Relaxed structures: RuFeCl6

In a sheet of RuFeCl6, every Fe atom was replaced by Ti, Mn, Co or Ni. Each began in the structure of RuFeCl6, and the atoms and the in-plane lattice relaxed within its symmetry.

A sheet of RuFeCl6, spin-polarized, relaxed in PBEsol (Quantum ESPRESSO):
8
Lattice="6.0042 0 0 -3.0021 5.1998 0 0 0 15.681" pbc="T T F"
Cl 2.138 0.031 6.516
Cl 4.908 1.836 6.516
Cl 1.96 3.332 6.516
Ru 3.002 1.733 7.841
Fe 0 3.467 7.841
Cl 3.866 0.031 9.166
Cl 1.096 1.836 9.166
Cl 4.044 3.332 9.166

A sheet of RuTiCl6, unstable to distortion according to a learned potential, relaxed in PBEsol (Quantum ESPRESSO):
8
Lattice="5.6857 0 0 -2.8429 4.924 0 0 0 15.7122" pbc="T T F"
Cl 1.896 0.004 6.453
Cl 4.734 1.64 6.453
Cl 1.898 3.28 6.453
Ru 2.843 1.641 7.856
Ti 0 3.283 7.856
Cl 3.789 0.004 9.259
Cl 0.952 1.64 9.259
Cl 3.787 3.28 9.259

A sheet of RuMnCl6, spin-polarized, relaxed in PBEsol (Quantum ESPRESSO) (doubtful):
8
Lattice="5.9779 0 0 -2.9889 5.177 0 0 0 15.698" pbc="T T F"
Cl 2.102 0.018 6.538
Cl 4.911 1.811 6.538
Cl 1.954 3.348 6.538
Ru 2.989 1.726 7.849
Mn 0 3.451 7.849
Cl 3.876 0.018 9.16
Cl 1.067 1.811 9.16
Cl 4.024 3.348 9.16

A sheet of RuCoCl6, spin-polarized, relaxed in PBEsol (Quantum ESPRESSO):
8
Lattice="5.8539 0 0 -2.927 5.0696 0 0 0 15.6781" pbc="T T F"
Cl -0.988 1.836 6.568
Cl 1.831 3.296 6.568
Cl -0.843 5.008 6.568
Ru 2.927 1.69 7.839
Co 0 3.38 7.839
Cl 0.988 1.836 9.11
Cl -1.831 3.296 9.11
Cl 0.843 5.008 9.11

A sheet of RuNiCl6, relaxed in PBEsol (Quantum ESPRESSO):
8
Lattice="5.8819 0 0 -2.9409 5.0939 0 0 0 15.6724" pbc="T T F"
Cl -1.005 1.799 6.573
Cl 1.885 3.324 6.573
Cl -0.88 5.065 6.573
Ru 2.941 1.698 7.836
Ni 0 3.396 7.836
Cl 1.005 1.799 9.1
Cl -1.885 3.324 9.1
Cl 0.88 5.065 9.1
